Relaxed structures: Cs2WO2F4

Films of Cs2WO2F4 with (010) faces were cut to different thicknesses. Each has the bulk's composition, and bare surfaces. Indices refer to the conventional cell of the ordered crystal (C2/m). On the hexagonal axes of the simpler crystal in which O and F aren't told apart, (010) is of the type {11-20}. The in-plane lattice was held at the bulk's, and all atoms relaxed.

Cs2WO2F4 (C2/m), relaxed in HSE06:
{"group": "C2/m", "cell": {"a": 11.162, "b": 6.277, "c": 5.153, "beta": 92.4}, "sites": [["Cs", "4i", 0.1778, 0.5, 0.3047], ["F", "8j", 0.0603, 0.2197, 0.7807], ["O", "4i", 0.1413, 0, 0.1818], ["W", "2a", 0, 0, 0]]}

Cs2WO2F4 (C2/m), relaxed in PBEsol:
{"group": "C2/m", "cell": {"a": 11.023, "b": 6.145, "c": 5.029, "beta": 92.26}, "sites": [["Cs", "4i", 0.1788, 0.5, 0.3015], ["F", "8j", 0.0616, 0.2248, 0.7751], ["O", "4i", 0.1442, 0, 0.1882], ["W", "2a", 0, 0, 0]]}

The (010) surface of Cs2WO2F4 (C2/m), 6.1 Å film, relaxed in HSE06:
18
Lattice="5.1525 -0.0148 0 -0.4782 11.1472 0 0 0 18.8353" pbc="T T F"
F 0.954 4.958 6.804
F 3.72 6.174 6.804
Cs 1.591 2.224 7.814
Cs 3.084 8.909 7.814
W -0.239 5.574 8.127
O 4.132 3.943 8.274
O 0.542 7.19 8.274
F 3.952 0.593 9.287
F 0.722 10.539 9.287
F 0.962 4.965 9.549
F 3.713 6.167 9.549
O 0.781 1.616 10.561
O 3.893 9.516 10.561
W 0 0 10.708
Cs 3.323 3.335 11.022
Cs 1.351 7.797 11.022
F 3.959 0.601 12.031
F 0.715 10.532 12.031

The (010) surface of Cs2WO2F4 (C2/m), 6.1 Å film, relaxed in PBEsol:
18
Lattice="5.0286 0.0001 0 -0.4351 11.0141 0 0 0 18.8353" pbc="T T F"
F 0.982 4.886 6.801
F 3.612 6.128 6.801
Cs 1.532 2.185 7.853
Cs 3.062 8.829 7.853
W -0.218 5.507 8.12
O 4.02 3.875 8.261
O 0.574 7.139 8.261
F 3.836 0.613 9.283
F 0.757 10.402 9.283
F 0.975 4.895 9.553
F 3.619 6.12 9.553
O 0.791 1.632 10.574
O 3.803 9.382 10.574
W 0 0 10.715
Cs 3.279 3.322 10.983
Cs 1.314 7.692 10.983
F 3.829 0.621 12.034
F 0.764 10.393 12.034

The (010) surface of Cs2WO2F4 (C2/m), 6.1 Å film, relaxed in r2SCAN:
18
Lattice="5.0034 0.022 0 -0.3849 11.0746 0 0 0 18.8353" pbc="T T F"
F 1.003 4.905 6.769
F 3.616 6.191 6.769
Cs 1.543 2.164 7.829
Cs 3.076 8.932 7.829
W -0.192 5.537 8.083
O 4.01 3.941 8.235
O 0.608 7.156 8.235
F 3.817 0.648 9.313
F 0.802 10.449 9.313
F 0.994 4.911 9.522
F 3.625 6.185 9.522
O 0.801 1.619 10.601
O 3.818 9.478 10.601
W 0 0 10.752
Cs 3.268 3.395 11.006
Cs 1.35 7.702 11.006
F 3.808 0.654 12.066
F 0.811 10.443 12.066

The (010) surface of Cs2WO2F4 (C2/m), 9.2 Å film, relaxed in HSE06:
27
Lattice="5.1525 -0.0148 0 -0.4782 11.1472 0 0 0 21.9079" pbc="T T F"
F 0.94 4.941 6.397
F 3.734 6.191 6.397
W -0.239 5.574 7.709
Cs 1.635 2.283 7.97
O 4.142 3.956 7.968
O 0.532 7.176 7.968
Cs 3.039 8.849 7.97
F 0.992 4.941 9.12
F 3.682 6.191 9.12
F 3.996 0.642 9.563
F 0.678 10.49 9.563
W 0 0 10.954
O 0.865 1.579 10.954
Cs 3.631 3.752 10.954
Cs 1.043 7.381 10.954
O 3.809 9.553 10.954
F 3.996 0.642 12.345
F 0.678 10.49 12.345
F 0.992 4.941 12.788
F 3.682 6.191 12.788
Cs 1.635 2.283 13.937
O 4.142 3.956 13.94
O 0.532 7.176 13.94
Cs 3.039 8.849 13.937
W -0.239 5.574 14.199
F 0.94 4.941 15.511
F 3.734 6.191 15.511

The (010) surface of Cs2WO2F4 (C2/m), 9.2 Å film, relaxed in PBEsol:
27
Lattice="5.0286 0.0001 0 -0.4351 11.0141 0 0 0 21.9079" pbc="T T F"
F 0.967 4.864 6.463
F 3.627 6.15 6.463
W -0.218 5.507 7.772
Cs 1.569 2.244 8.031
O 4.024 3.89 8.016
O 0.57 7.124 8.016
Cs 3.025 8.77 8.031
F 1 4.87 9.195
F 3.594 6.145 9.195
F 3.875 0.666 9.56
F 0.719 10.348 9.56
W 0 0 10.954
O 0.883 1.59 10.954
Cs 3.527 3.705 10.954
Cs 1.067 7.309 10.954
O 3.711 9.425 10.954
F 3.875 0.666 12.348
F 0.719 10.348 12.348
F 1 4.87 12.713
F 3.594 6.145 12.713
Cs 1.569 2.244 13.876
O 4.024 3.89 13.892
O 0.57 7.124 13.892
Cs 3.025 8.77 13.876
W -0.218 5.507 14.136
F 0.967 4.864 15.445
F 3.627 6.15 15.445

The (010) surface of Cs2WO2F4 (C2/m), 9.2 Å film, relaxed in r2SCAN:
27
Lattice="5.0034 0.022 0 -0.3849 11.0746 0 0 0 21.9079" pbc="T T F"
F 0.99 4.884 6.437
F 3.629 6.213 6.437
W -0.192 5.537 7.742
Cs 1.571 2.224 7.98
O 4.011 3.954 7.98
O 0.607 7.143 7.98
Cs 3.047 8.873 7.98
F 1.016 4.887 9.169
F 3.602 6.21 9.169
F 3.859 0.702 9.557
F 0.76 10.395 9.557
W 0 0 10.954
O 0.897 1.574 10.954
Cs 3.485 3.757 10.954
Cs 1.134 7.339 10.954
O 3.721 9.523 10.954
F 3.859 0.702 12.351
F 0.76 10.395 12.351
F 1.016 4.887 12.739
F 3.602 6.21 12.739
Cs 1.571 2.224 13.928
O 4.011 3.954 13.928
O 0.607 7.143 13.928
Cs 3.047 8.873 13.928
W -0.192 5.537 14.166
F 0.99 4.884 15.471
F 3.629 6.213 15.471

The (010) surface of Cs2WO2F4 (C2/m), 12.3 Å film, relaxed in HSE06:
36
Lattice="5.1525 -0.0148 0 -0.4782 11.1472 0 0 0 24.9805" pbc="T T F"
F 0.935 4.958 6.534
F 3.74 6.174 6.534
Cs 1.679 2.318 7.875
W -0.239 5.574 7.867
Cs 2.995 8.814 7.875
O 4.147 3.954 8.117
O 0.527 7.178 8.117
F 4.02 0.612 9.231
F 0.654 10.521 9.231
F 1.002 4.943 9.259
F 3.672 6.19 9.259
W 0 0 10.647
O 0.853 1.578 10.773
O 3.822 9.554 10.773
Cs 3.529 3.694 11.076
Cs 1.145 7.439 11.076
F 3.953 0.667 11.997
F 0.721 10.465 11.997
F 0.96 4.892 12.983
F 3.714 6.241 12.983
Cs 1.384 1.865 13.904
Cs 3.29 9.267 13.904
O 4.061 3.981 14.208
O 0.614 7.152 14.208
W -0.239 5.574 14.333
F 3.912 0.616 15.721
F 0.893 4.947 15.749
F 3.781 6.185 15.749
F 0.763 10.516 15.721
O 0.766 1.605 16.864
O 3.908 9.528 16.864
W 0 0 17.113
Cs 3.234 3.241 17.105
Cs 1.44 7.892 17.105
F 3.979 0.601 18.447
F 0.696 10.532 18.447

The (010) surface of Cs2WO2F4 (C2/m), 12.3 Å film, relaxed in PBEsol:
36
Lattice="5.0286 0.0001 0 -0.4351 11.0141 0 0 0 24.9805" pbc="T T F"
F 0.962 4.882 6.61
F 3.632 6.132 6.61
W -0.218 5.507 7.94
Cs 1.601 2.273 7.966
Cs 2.993 8.741 7.966
O 4.03 3.888 8.179
O 0.563 7.127 8.179
F 3.894 0.638 9.296
F 1.011 4.871 9.345
F 3.583 6.143 9.345
F 0.699 10.376 9.296
W 0 0 10.713
O 0.869 1.592 10.815
O 3.725 9.422 10.815
Cs 3.444 3.643 11.087
Cs 1.15 7.371 11.087
F 3.837 0.685 12.07
F 0.756 10.329 12.07
F 0.974 4.822 12.91
F 3.62 6.192 12.91
Cs 1.368 1.864 13.894
Cs 3.226 9.15 13.894
O 3.942 3.915 14.166
O 0.651 7.099 14.166
W -0.218 5.507 14.267
F 3.8 0.636 15.635
F 0.793 10.378 15.635
F 0.917 4.869 15.684
F 3.677 6.145 15.684
O 0.781 1.62 16.802
O 3.813 9.395 16.802
W 0 0 17.041
Cs 3.21 3.234 17.014
Cs 1.383 7.78 17.014
F 3.849 0.625 18.371
F 0.744 10.389 18.371

The (010) surface of Cs2WO2F4 (C2/m), 12.3 Å film, relaxed in r2SCAN:
36
Lattice="5.0034 0.022 0 -0.3849 11.0746 0 0 0 24.9805" pbc="T T F"
F 0.987 4.902 6.558
F 3.632 6.194 6.558
Cs 1.598 2.249 7.897
W -0.192 5.537 7.882
Cs 3.02 8.848 7.897
O 4.018 3.95 8.111
O 0.6 7.147 8.111
F 3.875 0.678 9.301
F 1.024 4.891 9.296
F 3.595 6.206 9.296
F 0.744 10.419 9.301
W 0 0 10.719
O 0.883 1.578 10.8
O 3.735 9.518 10.8
Cs 3.417 3.693 11.057
Cs 1.201 7.404 11.057
F 3.825 0.717 12.081
F 0.793 10.38 12.081
F 0.986 4.843 12.9
F 3.633 6.254 12.9
Cs 1.394 1.866 13.923
Cs 3.225 9.23 13.923
O 3.928 3.981 14.181
O 0.691 7.116 14.181
W -0.192 5.537 14.262
F 3.787 0.669 15.685
F 0.936 4.882 15.679
F 3.682 6.215 15.679
F 0.832 10.428 15.685
O 0.793 1.609 16.87
O 3.826 9.487 16.87
W 0 0 17.099
Cs 3.212 3.31 17.083
Cs 1.406 7.786 17.083
F 3.824 0.657 18.423
F 0.794 10.44 18.423
